Relaxed structures: Cd3Zn5S2Te6

One point defect at a time was put into Cd3Zn5S2Te6: S vacancy (next to 1 Cd and 3 Zn); Cd vacancy (next to 4 Te); O interstitial. The perfect cell has 32 atoms. Its lattice was held, and the atoms relaxed.

Cd3Zn5S2Te6 (Cm), relaxed in r2SCAN:
{"group": "Cm", "cell": {"a": 29.188, "b": 4.307, "c": 7.515, "beta": 104.85}, "sites": [["Cd", "2a", 0.1211, 0.5, 0.2849], ["Cd", "2a", 0.3836, 0, 0.0474], ["Cd", "2a", 0.492, 0.5, 0.3397], ["S", "2a", 0.4022, 0.5, 0.2557], ["S", "2a", 0.4064, 0, 0.7182], ["Te", "2a", 0.0224, 0.5, 0.1693], ["Te", "2a", 0.0306, 0, 0.7153], ["Te", "2a", 0.1595, 0, 0.5065], ["Te", "2a", 0.1597, 0.5, 0.9831], ["Te", "2a", 0.2835, 0, 0.9493], ["Te", "2a", 0.2861, 0.5, 0.4547], ["Zn", "2a", 0.1254, 0, 0.7961], ["Zn", "2a", 0.2532, 0, 0.5871], ["Zn", "2a", 0.2538, 0.5, 0.0898], ["Zn", "2a", 0.3812, 0.5, 0.5441], ["Zn", "2a", 0.4893, 0, 0.8089]]}

Cd3Zn5S2Te6 (Cm), relaxed in PBEsol:
{"group": "Cm", "cell": {"a": 28.943, "b": 4.271, "c": 7.442, "beta": 104.85}, "sites": [["Cd", "2a", 0.1211, 0.5, 0.2842], ["Cd", "2a", 0.3837, 0, 0.0476], ["Cd", "2a", 0.492, 0.5, 0.3396], ["S", "2a", 0.4022, 0.5, 0.255], ["S", "2a", 0.406, 0, 0.7188], ["Te", "2a", 0.0225, 0.5, 0.1696], ["Te", "2a", 0.0306, 0, 0.7159], ["Te", "2a", 0.1594, 0, 0.5058], ["Te", "2a", 0.1598, 0.5, 0.9826], ["Te", "2a", 0.2836, 0, 0.9493], ["Te", "2a", 0.2862, 0.5, 0.455], ["Zn", "2a", 0.1252, 0, 0.7958], ["Zn", "2a", 0.2531, 0, 0.5866], ["Zn", "2a", 0.2539, 0.5, 0.0901], ["Zn", "2a", 0.3813, 0.5, 0.5452], ["Zn", "2a", 0.4891, 0, 0.8088]]}

Cd3Zn5S2Te6 (Cm), relaxed in r2SCAN+D3(BJ):
{"group": "Cm", "cell": {"a": 29.021, "b": 4.277, "c": 7.469, "beta": 104.85}, "sites": [["Cd", "2a", 0.1208, 0.5, 0.2845], ["Cd", "2a", 0.384, 0, 0.0465], ["Cd", "2a", 0.4918, 0.5, 0.3405], ["S", "2a", 0.402, 0.5, 0.2554], ["S", "2a", 0.4062, 0, 0.7174], ["Te", "2a", 0.0221, 0.5, 0.1687], ["Te", "2a", 0.0309, 0, 0.716], ["Te", "2a", 0.1595, 0, 0.5065], ["Te", "2a", 0.1599, 0.5, 0.9838], ["Te", "2a", 0.2837, 0, 0.9493], ["Te", "2a", 0.2861, 0.5, 0.455], ["Zn", "2a", 0.1256, 0, 0.7965], ["Zn", "2a", 0.2531, 0, 0.587], ["Zn", "2a", 0.254, 0.5, 0.0902], ["Zn", "2a", 0.3811, 0.5, 0.5446], ["Zn", "2a", 0.4892, 0, 0.808]]}

A neutral S vacancy (next to 1 Cd and 3 Zn) in Cd3Zn5S2Te6 (Cm), 32-atom cell, relaxed in r2SCAN:
31
Lattice="0 8.6131 0 1.9028 -4.3065 -7.2699 -14.5941 2.1533 0.0455" pbc="T T T"
Te -2.811 -2.131 -7.159
Te -2.753 2.137 -7.102
Cd -9.796 0.005 -6.994
Te -6.733 0.009 -6.887
Te -6.453 4.304 -6.828
Zn -12.339 -0.006 -6.271
Zn -2.03 -0.027 -5.789
Zn -12.781 4.306 -5.81
Zn -2.049 4.338 -5.828
Te 0.626 -0.137 -5.366
Te 0.612 4.438 -5.378
S -10.495 4.307 -5.121
Zn -6.302 -0.022 -4.321
Zn -6.256 4.332 -4.195
Te -3.72 -0.073 -3.742
Te -3.66 4.381 -3.732
Zn -9.99 2.721 -3.515
Zn -10.013 5.885 -3.502
Te -7.451 2.163 -3.203
Te -7.479 6.455 -3.178
Cd -13.72 2.137 -2.581
Cd -13.755 6.474 -2.591
Cd -3.18 2.145 -2.194
Cd -2.932 6.47 -2.023
S -11.32 2.243 -1.745
S -11.353 6.366 -1.745
Te -0.484 2.144 -1.569
Te -0.244 6.464 -1.251
Cd -10.928 8.606 -0.625
Zn -7.287 2.22 -0.52
Zn -7.24 6.397 -0.5

A neutral S vacancy (next to 1 Cd and 3 Zn) in Cd3Zn5S2Te6 (Cm), 32-atom cell, relaxed in PBEsol:
31
Lattice="0 8.5414 0 1.8858 -4.2707 -7.1994 -14.4713 2.1353 0.043" pbc="T T T"
Te -2.79 -2.112 -7.098
Cd -9.703 0.004 -6.981
Te -2.732 2.118 -7.021
Te -6.697 0.012 -6.834
Te -6.404 4.268 -6.764
Zn -12.209 -0.008 -6.213
Zn -12.678 4.269 -5.753
Zn -2.017 4.309 -5.776
Zn -1.996 -0.034 -5.734
Te 0.634 -0.151 -5.322
Te 0.618 4.415 -5.336
S -10.402 4.271 -5.093
Zn -6.254 -0.022 -4.286
Zn -6.196 4.299 -4.155
Te -3.689 -0.086 -3.714
Te -3.619 4.354 -3.698
Zn -9.905 2.69 -3.48
Zn -9.932 5.843 -3.466
Te -7.377 2.145 -3.174
Te -7.41 6.403 -3.145
Cd -13.605 2.123 -2.559
Cd -13.647 6.418 -2.57
Cd -3.164 2.123 -2.19
Cd -2.913 6.418 -1.99
S -11.232 2.225 -1.708
S -11.271 6.314 -1.71
Te -0.491 2.125 -1.554
Te -0.245 6.412 -1.239
Zn -7.233 2.204 -0.517
Zn -7.179 6.344 -0.494
Cd -10.879 8.534 -0.545

A neutral S vacancy (next to 1 Cd and 3 Zn) in Cd3Zn5S2Te6 (Cm), 32-atom cell, relaxed in r2SCAN+D3(BJ):
31
Lattice="0 8.5549 0 1.8916 -4.2775 -7.2259 -14.5106 2.1387 0.0446" pbc="T T T"
Te -2.809 -2.116 -7.12
Te -2.742 2.123 -7.062
Cd -9.714 0.004 -6.952
Te -6.699 0.011 -6.854
Te -6.436 4.273 -6.794
Zn -12.232 -0.007 -6.201
Zn -2.013 -0.029 -5.757
Zn -12.72 4.277 -5.788
Zn -2.033 4.312 -5.796
Te 0.625 -0.142 -5.335
Te 0.61 4.414 -5.347
S -10.435 4.278 -5.117
Zn -6.258 -0.021 -4.302
Zn -6.213 4.303 -4.18
Te -3.693 -0.075 -3.723
Te -3.634 4.353 -3.711
Zn -9.936 2.68 -3.512
Zn -9.959 5.867 -3.499
Te -7.406 2.144 -3.197
Te -7.435 6.417 -3.171
Cd -13.633 2.142 -2.567
Cd -13.671 6.412 -2.576
Cd -3.161 2.13 -2.177
Cd -2.907 6.426 -2.004
S -11.247 2.232 -1.724
S -11.282 6.319 -1.725
Te -0.485 2.13 -1.528
Te -0.231 6.421 -1.253
Zn -7.26 2.199 -0.529
Zn -7.204 6.361 -0.508
Cd -10.943 8.547 -0.527

A neutral Cd vacancy (next to 4 Te) in Cd3Zn5S2Te6 (Cm), 32-atom cell, relaxed in r2SCAN:
31
Lattice="0 8.6131 0 1.9028 -4.3065 -7.2699 -14.5941 2.1533 0.0455" pbc="T T T"
Te -2.759 2.153 -7.155
Te -6.426 -0.005 -6.864
Te -6.449 4.312 -6.873
Zn -12.709 -0.002 -5.959
Zn -12.778 4.308 -5.85
Zn -2.178 -0.041 -5.764
Zn -2.176 4.347 -5.767
S -10.49 -0.003 -5.201
Te 0.46 -0.012 -5.162
S -10.513 4.309 -5.201
Te 0.46 4.319 -5.162
Zn -6.17 0.018 -4.222
Zn -6.175 4.289 -4.23
Zn -10.106 2.161 -3.921
Zn -10.087 6.453 -3.927
Te -3.631 0.234 -3.565
Te -3.636 4.072 -3.575
Te -7.492 2.154 -3.272
Te -7.443 6.459 -3.291
Cd -13.775 2.285 -2.342
Cd -13.756 6.329 -2.344
Cd -3.052 6.455 -2.201
S -11.29 2.165 -1.82
S -11.271 6.448 -1.824
Te -0.703 2.16 -1.262
Te -0.379 6.456 -1.257
Zn -7.133 2.15 -0.598
Zn -7.21 6.462 -0.631
Cd -11.072 4.305 -0.295
Cd -11.101 8.615 -0.32
Te -4.575 2.153 0.002

A neutral Cd vacancy (next to 4 Te) in Cd3Zn5S2Te6 (Cm), 32-atom cell, relaxed in PBEsol:
31
Lattice="0 8.5414 0 1.8858 -4.2707 -7.1994 -14.4713 2.1353 0.043" pbc="T T T"
Te -2.734 2.137 -7.084
Te -6.358 -0.009 -6.79
Te -6.39 4.279 -6.802
Zn -12.606 -0.002 -5.916
Zn -12.674 4.274 -5.799
Zn -2.174 -0.054 -5.704
Zn -2.173 4.324 -5.702
S -10.399 -0.003 -5.163
S -10.421 4.273 -5.159
Te 0.449 -0.014 -5.117
Te 0.449 4.287 -5.115
Zn -6.099 0.027 -4.167
Zn -6.107 4.245 -4.178
Zn -10.032 2.142 -3.896
Zn -10.002 6.399 -3.899
Te -3.581 0.278 -3.495
Te -3.59 3.992 -3.503
Te -7.372 6.406 -3.265
Te -7.437 2.135 -3.241
Cd -13.672 2.278 -2.315
Cd -13.645 6.264 -2.317
Cd -3.04 6.402 -2.196
S -11.207 2.149 -1.799
S -11.18 6.392 -1.802
Te -0.76 2.145 -1.267
Te -0.391 6.401 -1.256
Zn -7.054 2.13 -0.595
Zn -7.145 6.41 -0.629
Cd -10.961 4.267 -0.291
Cd -11.004 8.544 -0.318
Te -4.5 2.133 -0.043

A neutral Cd vacancy (next to 4 Te) in Cd3Zn5S2Te6 (Cm), 32-atom cell, relaxed in r2SCAN+D3(BJ):
31
Lattice="0 8.5549 0 1.8916 -4.2775 -7.2259 -14.5106 2.1387 0.0446" pbc="T T T"
Te -2.741 2.14 -7.118
Te -6.384 -0.006 -6.818
Te -6.415 4.283 -6.829
Zn -12.643 -0.002 -5.928
Zn -12.708 4.28 -5.814
Zn -2.172 -0.045 -5.729
Zn -2.17 4.321 -5.73
S -10.432 -0.003 -5.172
S -10.451 4.28 -5.169
Te 0.452 -0.013 -5.131
Te 0.452 4.292 -5.13
Zn -6.124 0.023 -4.189
Zn -6.132 4.256 -4.201
Zn -10.052 2.146 -3.906
Zn -10.025 6.41 -3.911
Te -3.598 0.256 -3.528
Te -3.607 4.021 -3.538
Te -7.455 2.139 -3.254
Te -7.397 6.416 -3.275
Cd -13.699 2.282 -2.325
Cd -13.675 6.273 -2.327
Cd -3.029 6.412 -2.198
S -11.225 2.153 -1.809
S -11.2 6.402 -1.813
Te -0.737 2.147 -1.26
Te -0.371 6.411 -1.251
Zn -7.087 2.134 -0.598
Zn -7.168 6.42 -0.631
Cd -11.005 4.275 -0.286
Cd -11.047 8.557 -0.315
Te -4.536 2.137 -0.018

A neutral O interstitial in Cd3Zn5S2Te6 (Cm), 32-atom cell, relaxed in r2SCAN:
33
Lattice="0 8.6131 0 1.9028 -4.3065 -7.2699 -14.5941 2.1533 0.0455" pbc="T T T"
Te -2.782 2.123 -7.166
Te -2.73 -2.188 -7.11
Te -6.375 0.059 -6.926
Te -6.411 4.363 -6.882
Zn -2.12 -0.02 -5.77
Zn -12.75 4.183 -5.835
Zn -2.224 4.243 -5.755
Zn -12.935 -0.323 -5.715
S -10.011 0.488 -5.377
Te 0.511 -0.151 -5.185
S -10.498 4.371 -5.234
O -11.131 -0.697 -4.966
Te 0.33 4.036 -5.047
Zn -6.319 0.107 -4.289
Zn -6.263 4.443 -4.235
Zn -10.251 6.382 -3.951
Zn -10.016 2.378 -3.926
Te -3.706 0.049 -3.692
Te -3.696 4.334 -3.618
Te -7.58 6.577 -3.357
Te -7.418 2.287 -3.264
Cd -13.68 2.139 -2.424
Cd -13.751 6.403 -2.287
Cd -2.976 6.532 -2.083
Cd -2.94 2.157 -2.047
S -11.209 2.212 -1.878
S -11.271 6.554 -1.842
Te -0.332 6.463 -1.209
Te -0.3 2.054 -1.106
Zn -7.216 6.519 -0.715
Zn -7.155 2.202 -0.632
Cd -10.956 4.39 -0.51
Cd -11.027 8.689 -0.334

A neutral O interstitial in Cd3Zn5S2Te6 (Cm), 32-atom cell, relaxed in PBEsol:
33
Lattice="0 8.5414 0 1.8858 -4.2707 -7.1994 -14.4713 2.1353 0.043" pbc="T T T"
Te -2.763 2.101 -7.1
Te -2.713 -2.171 -7.04
Te -6.33 0.053 -6.864
Te -6.355 4.321 -6.814
Zn -12.644 4.147 -5.792
Zn -12.825 -0.333 -5.661
Zn -2.098 -0.02 -5.714
Zn -2.212 4.205 -5.7
S -9.852 0.437 -5.275
Te 0.509 -0.154 -5.153
S -10.405 4.327 -5.204
Te 0.319 3.99 -4.999
O -11.032 -0.704 -4.912
Zn -6.278 0.101 -4.25
Zn -6.205 4.405 -4.189
Zn -9.941 2.362 -3.903
Zn -10.166 6.299 -3.903
Te -3.685 0.056 -3.659
Te -3.663 4.295 -3.572
Te -7.522 6.514 -3.326
Te -7.362 2.266 -3.24
Cd -13.559 2.146 -2.417
Cd -13.645 6.377 -2.269
Cd -2.957 6.487 -2.068
Cd -2.912 2.133 -2.018
S -11.115 2.212 -1.856
S -11.187 6.51 -1.816
Te -0.337 6.441 -1.211
Te -0.293 2.053 -1.098
Zn -7.158 6.459 -0.712
Zn -7.099 2.177 -0.631
Cd -10.881 4.373 -0.496
Cd -10.928 8.632 -0.339

A neutral O interstitial in Cd3Zn5S2Te6 (Cm), 32-atom cell, relaxed in r2SCAN+D3(BJ):
33
Lattice="0 8.5549 0 1.8916 -4.2775 -7.2259 -14.5106 2.1387 0.0446" pbc="T T T"
Te -2.714 -2.175 -7.073
Te -2.773 2.106 -7.133
Te -6.344 0.06 -6.889
Te -6.378 4.334 -6.84
Zn -12.676 4.149 -5.796
Zn -12.872 -0.334 -5.671
Zn -2.11 -0.019 -5.741
Zn -2.221 4.211 -5.724
S -9.962 0.49 -5.351
Te 0.501 -0.157 -5.164
S -10.435 4.342 -5.2
Te 0.314 3.992 -5.012
O -11.073 -0.695 -4.926
Zn -6.28 0.118 -4.268
Zn -6.225 4.421 -4.209
Zn -9.954 2.362 -3.902
Zn -10.181 6.34 -3.922
Te -3.686 0.057 -3.674
Te -3.676 4.309 -3.592
Te -7.537 6.543 -3.343
Te -7.375 2.279 -3.244
Cd -13.597 2.124 -2.421
Cd -13.664 6.361 -2.274
Cd -2.95 6.498 -2.072
Cd -2.905 2.146 -2.032
S -11.14 2.186 -1.868
S -11.198 6.511 -1.825
Te -0.325 6.422 -1.199
Te -0.285 2.036 -1.09
Zn -7.18 6.479 -0.719
Zn -7.113 2.186 -0.629
Cd -10.904 4.349 -0.508
Cd -10.976 8.628 -0.317
